Relaxed structures: PtNi3

In PtNi3, one Ni atom in 24 was replaced by Si or Bi. All runs used one cell of 32 atoms, in which the atoms and the lattice relaxed.

Si substituting for Ni in PtNi3 (Pm-3m), 1 in 24, spin-polarized, relaxed in PBEsol:
{"group": "P4/mmm", "cell": {"a": 7.173, "c": 7.257}, "sites": [["Ni", "1b", 0, 0, 0.5], ["Ni", "1c", 0.5, 0.5, 0], ["Ni", "1d", 0.5, 0.5, 0.5], ["Ni", "2e", 0, 0.5, 0.5], ["Ni", "2f", 0, 0.5, 0], ["Ni", "8s", 0, 0.2493, 0.2531], ["Ni", "8t", 0.2503, 0.5, 0.2485], ["Pt", "4j", 0.2461, 0.2461, 0], ["Pt", "4k", 0.251, 0.251, 0.5], ["Si", "1a", 0, 0, 0]]}

Si substituting for Ni in PtNi3 (Pm-3m), 1 in 24, spin-polarized, relaxed in r2SCAN (doubtful):
{"group": "P4/mmm", "cell": {"a": 7.219, "c": 7.304}, "sites": [["Ni", "1b", 0, 0, 0.5], ["Ni", "1c", 0.5, 0.5, 0], ["Ni", "1d", 0.5, 0.5, 0.5], ["Ni", "2e", 0, 0.5, 0.5], ["Ni", "2f", 0, 0.5, 0], ["Ni", "8s", 0, 0.2491, 0.2529], ["Ni", "8t", 0.2504, 0.5, 0.2491], ["Pt", "4j", 0.2463, 0.2463, 0], ["Pt", "4k", 0.251, 0.251, 0.5], ["Si", "1a", 0, 0, 0]]}

Bi substituting for Ni in PtNi3 (Pm-3m), 1 in 24, spin-polarized, relaxed in PBEsol:
{"group": "P4/mmm", "cell": {"a": 7.297, "c": 7.242}, "sites": [["Bi", "1a", 0, 0, 0], ["Ni", "1b", 0, 0, 0.5], ["Ni", "1c", 0.5, 0.5, 0], ["Ni", "1d", 0.5, 0.5, 0.5], ["Ni", "2e", 0, 0.5, 0.5], ["Ni", "2f", 0, 0.5, 0], ["Ni", "8s", 0, 0.2634, 0.2559], ["Ni", "8t", 0.2529, 0.5, 0.2553], ["Pt", "4j", 0.2604, 0.2604, 0], ["Pt", "4k", 0.2494, 0.2494, 0.5]]}

Bi substituting for Ni in PtNi3 (Pm-3m), 1 in 24, spin-polarized, relaxed in r2SCAN (doubtful):
{"group": "P4/mmm", "cell": {"a": 7.348, "c": 7.295}, "sites": [["Bi", "1a", 0, 0, 0], ["Ni", "1b", 0, 0, 0.5], ["Ni", "1c", 0.5, 0.5, 0], ["Ni", "1d", 0.5, 0.5, 0.5], ["Ni", "2e", 0, 0.5, 0.5], ["Ni", "2f", 0, 0.5, 0], ["Ni", "8s", 0, 0.2672, 0.2562], ["Ni", "8t", 0.2547, 0.5, 0.2552], ["Pt", "4j", 0.2601, 0.2601, 0], ["Pt", "4k", 0.2489, 0.2489, 0.5]]}
